Trigonal FeGeF6 from first principles

This crystal was derived from FeSnF6 (R-3) by replacing Sn by Ge.

We optimised the atoms and lattice with plane-wave r2SCAN in our DFT code, keeping the symmetry. For comparison we relaxed it with PBEsol (our DFT code) and the machine-learned potential PET-OMat-S.

Computing times, on virtual CPUs of a shared AMD EPYC server
Method | k-points | One run
r2SCAN (our DFT code) | 8×8×8 | 87 s on 1 CPU
PBEsol (our DFT code) | 8×8×8 | 67 s on 1 CPU
MS-PBEl (VASP) | 8×8×8 | not given
r2SCAN+rVV10 (our DFT code) | 8×8×8 | 53 s on 1 CPU
PET-OMat-S | n/a | under 1 s on 1 CPU
PBEsol+DMFT (w2dynamics) | 8×8×8 | not given
One run is the wall time to compute the 8-atom cell from scratch, at fixed geometry with those k-points, plus any analysis of its bands, orbitals and charges, which differs between methods. DMFT's k-points and times are for primitive cells, which can have fewer atoms, and one run covers its bands and all the iterations of its loop.

r2SCAN often misses the gap of magnetic compounds like this one. The density of states is a broadened average over interpolated bands, and can be 20% or more from the value at the Fermi level itself. Bulk FeGeF6 was computed with parallel spins. At its relaxed geometry under PBEsol, the lower of two antiparallel starts ends within 15 meV per magnetic atom, so the true order is left open. A review of the runs doubts the band gap and density of states from r2SCAN (our DFT code), r2SCAN+rVV10 (our DFT code) and MS-PBEl (VASP), as the run may have ended in a false, metastable or unconverged electronic or spin state.

The crystal is trigonal (R-3). Its primitive cell in fractional coordinates:
a, b, c = 5.329, 5.329, 5.329 Å; α, β, γ = 56.05°, 56.05°, 56.05°
F 0.1436 0.3934 0.7302
F 0.8564 0.6066 0.2698
F 0.3934 0.7302 0.1436
F 0.6066 0.2698 0.8564
F 0.7302 0.1436 0.3934
F 0.2698 0.8564 0.6066
Fe 0 0 0
Ge 0.5 0.5 0.5

Property | r2SCAN | PBEsol | PET-OMat-S
Formation energy (eV/atom) | −2.533 | −2.227 | n/a
Spin moment per atom (μB) | 0.50 | 0.50 | n/a
Volume per atom (Å³) | 12.15 | 12.44 | 13.31
Bulk modulus (GPa) | n/a | 29 | 23
Density of states at E_F (states/eV per atom) | 0.66 | 0.64 | n/a

It has no band gap in r2SCAN, and the states at the Fermi level are mainly Fe d. The hybrid HSE06 in our DFT code has no result, as its electronic state failed the program's own checks. The hybrid HSE06 in the program VASP has no result, as it failed a test of convergence. Dynamical mean-field theory (PBEsol+DMFT in w2dynamics; U = 7.2 eV and J = 0.82 eV on Fe d; a static U of 12 eV on F p) describes the paramagnet at 600 K. Such results depend on U and J, and a gap is typically 0.6 eV off. The paramagnet is an insulator, whose states are 98% Fe d just below the gap and 1% just above. It has a gap of about 3.0 eV and unscreened d moments of up to 3.9 μB.

At 0 K, r2SCAN finds it unstable, with imaginary vibration at the zone centre (down to 583i cm⁻¹), though PBEsol finds no imaginary vibration at the zone centre.